Relaxed structures: BaFe2S4

A uniaxial stress strained BaFe2S4 along [100]. Positive strain is tensile. Indices refer to the conventional cell of the ordered crystal (I4/m). The atoms and the rest of the lattice relaxed, so that the only stress is the imposed one.

BaFe2S4 (I4/m), -2% uniaxial strain along [100], spin-polarized, relaxed in PBE (GPAW):
{"group": "C2", "cell": {"a": 10.874, "b": 5.218, "c": 7.602, "beta": 133.72}, "sites": [["Ba", "2a", 0, 0.9995, 0], ["Fe", "2b", 0, 0.2501, 0.5], ["Fe", "2b", 0, 0.7501, 0.5], ["S", "4c", 0.1155, 0.5001, 0.8153], ["S", "4c", 0.1953, 0.0001, 0.5765]]}

BaFe2S4 (I4/m), -1% uniaxial strain along [100], spin-polarized, relaxed in PBE (GPAW):
{"group": "C2", "cell": {"a": 10.921, "b": 5.216, "c": 7.679, "beta": 134.37}, "sites": [["Ba", "2a", 0, 0.9997, 0], ["Fe", "2b", 0, 0.25, 0.5], ["Fe", "2b", 0, 0.7501, 0.5], ["S", "4c", 0.1166, 0.5, 0.8147], ["S", "4c", 0.196, 0, 0.5778]]}

BaFe2S4 (I4/m), +1% uniaxial strain along [100], spin-polarized, relaxed in PBE (GPAW):
{"group": "C2", "cell": {"a": 10.963, "b": 5.212, "c": 7.709, "beta": 134.39}, "sites": [["Ba", "2a", 0, 0.0003, 0], ["Fe", "2b", 0, 0.2499, 0.5], ["Fe", "2b", 0, 0.75, 0.5], ["S", "4c", 0.1167, 0.5, 0.8141], ["S", "4c", 0.1952, 0, 0.5767]]}

BaFe2S4 (I4/m), +2% uniaxial strain along [100], spin-polarized, relaxed in PBE (GPAW):
{"group": "C2", "cell": {"a": 10.958, "b": 5.21, "c": 7.664, "beta": 133.78}, "sites": [["Ba", "2a", 0, 0.0006, 0], ["Fe", "2b", 0, 0.2499, 0.5], ["Fe", "2b", 0, 0.7499, 0.5], ["S", "4c", 0.1159, 0.4999, 0.8139], ["S", "4c", 0.1937, 0.9999, 0.5744]]}

BaFe2S4 (I4/m), +2% uniaxial strain along [100], spin-polarized, relaxed in r2SCAN (VASP):
{"group": "C2", "cell": {"a": 10.923, "b": 5.337, "c": 7.65, "beta": 133.7}, "sites": [["Ba", "2a", 0, 0.0013, 0], ["Fe", "2b", 0, 0.25, 0.5], ["Fe", "2b", 0, 0.7496, 0.5], ["S", "4c", 0.1178, 0.4998, 0.8139], ["S", "4c", 0.1919, 0.9998, 0.5703]]}

BaFe2S4 (I4/m), +2% uniaxial strain along [100], other dimensions held, spin-polarized, relaxed in PBE (GPAW):
{"group": "C2", "cell": {"a": 11.08, "b": 5.214, "c": 7.757, "beta": 134.43}, "sites": [["Ba", "2a", 0, 0.9993, 0], ["Fe", "2b", 0, 0.2501, 0.5], ["Fe", "2b", 0, 0.7501, 0.5], ["S", "4c", 0.1176, 0.5001, 0.4217], ["S", "4c", 0.1926, 0.0001, 0.8115]]}
